Relaxed structures: HgCu5

The crystal structure of HgCu5 was changed from P-62m to P4/mmm or Amm2. The composition was held, and the atoms and the lattice relaxed within each structure's symmetry.

HgCu5 (P-62m), relaxed in BEEF-vdW (VASP):
{"group": "P-62m", "cell": {"a": 4.751, "c": 4.337}, "sites": [["Cu", "2c", "1/3", "2/3", 0], ["Cu", "3g", 0, 0.373, 0.5], ["Hg", "1a", 0, 0, 0]]}

HgCu5 (P-62m), relaxed in r2SCAN+D4+SOC (our DFT code):
{"group": "P-62m", "cell": {"a": 4.574, "c": 4.236}, "sites": [["Cu", "2c", "1/3", "2/3", 0], ["Cu", "3g", 0, 0.3612, 0.5], ["Hg", "1a", 0, 0, 0]]}

HgCu5 (P-62m), relaxed in LDA (SIESTA):
{"group": "P-62m", "cell": {"a": 4.485, "c": 4.194}, "sites": [["Cu", "2c", "1/3", "2/3", 0], ["Cu", "3g", 0, 0.3551, 0.5], ["Hg", "1a", 0, 0, 0]]}

HgCu5 (P4/mmm), unstable to distortion according to a learned potential, relaxed in PBEsol (our DFT code):
{"group": "P4/mmm", "cell": {"a": 2.95, "c": 8.84}, "sites": [["Cu", "1a", 0, 0, 0], ["Cu", "2g", 0, 0, 0.2978], ["Cu", "2h", 0.5, 0.5, 0.1492], ["Hg", "1d", 0.5, 0.5, 0.5]]}

HgCu5 (P4/mmm), unstable to distortion according to a learned potential, relaxed in BEEF-vdW (VASP):
{"group": "P4/mmm", "cell": {"a": 3.049, "c": 9.116}, "sites": [["Cu", "1a", 0, 0, 0], ["Cu", "2g", 0, 0, 0.2939], ["Cu", "2h", 0.5, 0.5, 0.1478], ["Hg", "1d", 0.5, 0.5, 0.5]]}

HgCu5 (P4/mmm), unstable to distortion according to a learned potential, relaxed in r2SCAN+D4+SOC (our DFT code):
{"group": "P4/mmm", "cell": {"a": 2.945, "c": 8.862}, "sites": [["Cu", "1a", 0, 0, 0], ["Cu", "2g", 0, 0, 0.2977], ["Cu", "2h", 0.5, 0.5, 0.1491], ["Hg", "1d", 0.5, 0.5, 0.5]]}

HgCu5 (P4/mmm), unstable to distortion according to a learned potential, relaxed in LDA (SIESTA):
{"group": "P4/mmm", "cell": {"a": 2.914, "c": 8.573}, "sites": [["Cu", "1a", 0, 0, 0], ["Cu", "2g", 0, 0, 0.3028], ["Cu", "2h", 0.5, 0.5, 0.1519], ["Hg", "1d", 0.5, 0.5, 0.5]]}

HgCu5 (Amm2), relaxed in PBEsol (our DFT code):
{"group": "Amm2", "cell": {"a": 4.213, "b": 2.694, "c": 13.662}, "sites": [["Cu", "2a", 0, 0, 0.342], ["Cu", "2a", 0, 0, 0.6877], ["Cu", "2a", 0, 0, 0.9966], ["Cu", "2b", 0.5, 0, 0.4469], ["Cu", "2b", 0.5, 0, 0.7963], ["Hg", "2b", 0.5, 0, 0.1192]]}

HgCu5 (Amm2), relaxed in BEEF-vdW (VASP):
{"group": "Amm2", "cell": {"a": 4.324, "b": 2.802, "c": 14.12}, "sites": [["Cu", "2a", 0, 0, 0.0059], ["Cu", "2a", 0, 0, 0.3101], ["Cu", "2a", 0, 0, 0.6583], ["Cu", "2b", 0.5, 0, 0.2025], ["Cu", "2b", 0.5, 0, 0.5535], ["Hg", "2b", 0.5, 0, 0.881]]}

HgCu5 (Amm2), relaxed in r2SCAN+D4+SOC (our DFT code):
{"group": "Amm2", "cell": {"a": 4.211, "b": 2.69, "c": 13.692}, "sites": [["Cu", "2a", 0, 0, 0.3421], ["Cu", "2a", 0, 0, 0.6881], ["Cu", "2a", 0, 0, 0.9963], ["Cu", "2b", 0.5, 0, 0.4468], ["Cu", "2b", 0.5, 0, 0.7963], ["Hg", "2b", 0.5, 0, 0.119]]}

HgCu5 (Amm2), relaxed in LDA (SIESTA) (doubtful: it relaxed to a cell whose proportions differ from the given one's by over 8%):
{"group": "Amm2", "cell": {"a": 4.128, "b": 2.835, "c": 12.593}, "sites": [["Cu", "2a", 0, 0, 0.3319], ["Cu", "2a", 0, 0, 0.671], ["Cu", "2a", 0, 0, 0.9908], ["Cu", "2b", 0.5, 0, 0.4578], ["Cu", "2b", 0.5, 0, 0.8068], ["Hg", "2b", 0.5, 0, 0.1304]]}
